Relaxed structures: CaZrO3

In strained CaZrO3, one Zr atom in 6 was replaced by Sc, Lu or Hf. All runs used one cell of 30 atoms, in which the atoms and the lattice normal to the strained plane relaxed.

Sc substituting for Zr in CaZrO3 (P3m1), under +2% of biaxial strain in the (0001) plane (on the ordered crystal's own axes), 1 in 6, spin-polarized, relaxed in LDA (VASP):
{"group": "P31m", "cell": {"a": 6.228, "c": 10.953}, "sites": [["Ca", "3c", 0, 0.3324, 0.3845], ["Ca", "3c", 0, 0.3333, 0.8831], ["O", "1a", 0, 0, 0.3099], ["O", "1a", 0, 0, 0.8171], ["O", "2b", "1/3", "2/3", 0.3073], ["O", "2b", "1/3", "2/3", 0.8072], ["O", "3c", 0, 0.3281, 0.6584], ["O", "3c", 0, 0.3308, 0.1586], ["O", "3c", 0, 0.6445, 0.5162], ["O", "3c", 0, 0.6618, 0.0201], ["Sc", "1a", 0, 0, 0.6391], ["Zr", "1a", 0, 0, 0.1301], ["Zr", "2b", "1/3", "2/3", 0.1288], ["Zr", "2b", "1/3", "2/3", 0.6271]]}

Lu substituting for Zr in CaZrO3 (P3m1), under +2% of biaxial strain in the (0001) plane (on the ordered crystal's own axes), 1 in 6, spin-polarized, relaxed in LDA (VASP):
{"group": "P31m", "cell": {"a": 6.228, "c": 11.012}, "sites": [["Ca", "3c", 0, 0.3325, 0.8832], ["Ca", "3c", 0, 0.3346, 0.3827], ["Lu", "1a", 0, 0, 0.6275], ["O", "1a", 0, 0, 0.3092], ["O", "1a", 0, 0, 0.8173], ["O", "2b", "1/3", "2/3", 0.3063], ["O", "2b", "1/3", "2/3", 0.8097], ["O", "3c", 0, 0.331, 0.1591], ["O", "3c", 0, 0.3415, 0.6612], ["O", "3c", 0, 0.656, 0.5149], ["O", "3c", 0, 0.6617, 0.0215], ["Zr", "1a", 0, 0, 0.1304], ["Zr", "2b", "1/3", "2/3", 0.1284], ["Zr", "2b", "1/3", "2/3", 0.6297]]}

Hf substituting for Zr in CaZrO3 (P3m1), under +2% of biaxial strain in the (0001) plane (on the ordered crystal's own axes), 1 in 6, relaxed in LDA (VASP) (doubtful):
{"group": "P31m", "cell": {"a": 6.228, "c": 10.918}, "sites": [["Ca", "3c", 0, 0.3324, 0.8826], ["Ca", "3c", 0, 0.3327, 0.3834], ["Hf", "1a", 0, 0, 0.6292], ["O", "1a", 0, 0, 0.3089], ["O", "1a", 0, 0, 0.8077], ["O", "2b", "1/3", "2/3", 0.3096], ["O", "2b", "1/3", "2/3", 0.8089], ["O", "3c", 0, 0.3312, 0.6583], ["O", "3c", 0, 0.3337, 0.1593], ["O", "3c", 0, 0.6675, 0.0195], ["O", "3c", 0, 0.6693, 0.5202], ["Zr", "1a", 0, 0, 0.1291], ["Zr", "2b", "1/3", "2/3", 0.1297], ["Zr", "2b", "1/3", "2/3", 0.6294]]}
